Nb2AsP (Pmc21)

Nb2AsP was derived from Mo2AsP (Pmc21; itself made from MoAs by substitution) by replacing Mo by Nb.

Method
The geometry is from r2SCAN (500 eV cutoff) under symmetry constraints. Values from the hybrid HSE06, PBEsol and the machine-learned potential PET-OMAD-S follow a separate relaxation.

Computing times, on virtual CPUs of a shared AMD EPYC server
Method | k-points | One run
r2SCAN | 11×6×6 | 85 s on 1 CPU
PBEsol | 11×6×6 | 56 s on 1 CPU
r2SCAN+SOC | 11×6×6 | 2.2 min on 2 CPUs
HISS | 10×6×6 | 87 s on 8 CPUs
HSE06 | 10×6×6 | 67 s on 8 CPUs
PET-OMAD-S | n/a | under 1 s on 1 CPU
One run is the wall time to compute the 8-atom cell from scratch, at fixed geometry with those k-points, plus any analysis of its bands, orbitals and charges, which differs between methods.

The formation energy's elemental references include orthorhombic P.

Structure
The crystal is orthorhombic (Pmc21). Its primitive cell in extended XYZ format, in Å:
8
Lattice="3.4912 0 0 0 6.3896 0 0 0 6.2216" pbc="T T T"
P 0 4.266 4.428
P 0 2.124 1.318
As 1.746 5.288 1.838
As 1.746 1.102 4.949
Nb 1.746 2.837 3.06
Nb 0 0.399 3.117
Nb 1.746 3.553 6.171
Nb 0 5.991 0.006

Stability
At 0 K, PBEsol finds no imaginary vibration at the zone centre.

Properties
Property | Method and value
Formation energy (eV/atom) | r2SCAN gives −0.837, HSE06 gives −0.885, PBEsol gives −0.799, PET-OMAD-S gives −0.781
Volume per atom (Å³) | r2SCAN gives 17.35, HSE06 gives 16.93, PBEsol gives 16.66, PET-OMAD-S gives 16.69
Bulk modulus (GPa) | PBEsol gives 160, PET-OMAD-S gives 144
Shear modulus (GPa) | PBEsol gives 90, PET-OMAD-S gives 71
Debye temperature from elasticity (K) | PBEsol gives 457, PET-OMAD-S gives 407
Highest TO phonon at Γ (cm⁻¹) | PBEsol gives 371, PET-OMAD-S gives 356

It has no band gap in r2SCAN. It has none in HISS or HSE06 either.